Relaxed structures: MoO3

The amount of Zn in MoO3 was varied, by putting it in place of one Mo atom in cells of 32 and 16 atoms. In each cell the atoms and the lattice relaxed.

Zn substituting for Mo in MoO3 (P21/m), 12.5% Zn, spin-polarized, relaxed in r2SCAN+rVV10:
32
Lattice="0 -7.34 0 2.2465 -3.67 6.7427 -7.9148 3.67 0.034" pbc="T T T"
O 0.094 -6.461 0.792
O 0.094 -2.714 0.792
O -3.99 -2.728 0.935
O -3.99 0.893 0.935
O -5.768 -4.587 1.178
O -1.838 -0.917 1.201
O -2.046 -4.587 1.278
O -5.822 -0.917 1.275
Mo 0.379 -0.917 1.349
Mo -3.546 -0.917 1.446
Mo -3.769 -4.587 1.531
Zn -0.079 -4.587 1.452
O 0.176 -8.257 3.015
O -3.727 -0.918 3.114
O -3.918 -4.587 3.193
O 0.304 -4.587 3.406
O -1.698 -6.27 3.681
O -1.698 -2.905 3.681
O -5.935 -2.53 3.687
O -5.935 0.695 3.687
Mo -2.018 -6.419 5.327
Mo -2.018 -2.756 5.327
Mo -6.025 -6.426 5.38
O -3.742 -6.426 5.416
Mo -6.025 -2.749 5.38
O -3.742 -2.749 5.416
O 0.184 -6.423 5.642
O 0.184 -2.752 5.642
O -5.666 -4.587 5.657
O -1.71 -8.257 5.799
O -1.753 -4.587 5.947
O -5.648 -0.917 5.869

Zn substituting for Mo in MoO3 (P21/m), 25% Zn, spin-polarized, relaxed in r2SCAN+rVV10:
16
Lattice="-3.9339 3.6733 0.0835 -3.9339 -3.6733 0.0835 2.1037 0 6.8539" pbc="T T T"
O -3.956 -2.945 0.902
O -3.956 1.109 0.902
O -1.764 -0.918 1.235
Zn -3.782 -0.918 1.33
O -5.716 -0.918 1.607
Mo -3.522 2.755 1.685
O -3.496 -0.918 3.302
O -3.789 2.755 3.346
O -2.039 -2.476 3.833
O -2.039 0.64 3.833
Mo -2.205 -2.742 5.514
Mo -2.205 0.906 5.514
O -3.92 0.925 5.738
O 0.014 0.912 5.655
O -1.851 2.755 5.653
O -1.885 -0.918 6.117

Zn substituting for Mo in MoO3 (P21/m), 25% Zn, spin-polarized, relaxed in rVV10:
16
Lattice="-3.9515 3.7253 0.101 -3.9515 -3.7253 0.101 2.0865 0 7.0426" pbc="T T T"
O -3.958 -2.99 0.926
O -3.958 1.127 0.926
O -1.741 -0.931 1.247
Zn -3.759 -0.931 1.417
O -5.748 -0.931 1.679
Mo -3.564 2.794 1.749
O -3.517 -0.931 3.405
O -3.831 2.794 3.434
O -2.082 -2.498 3.981
O -2.082 0.635 3.981
Mo -2.232 -2.775 5.688
Mo -2.232 0.912 5.688
O -0.02 0.935 5.82
O -1.914 2.794 5.791
O -3.972 0.928 5.921
O -1.922 -0.931 6.304
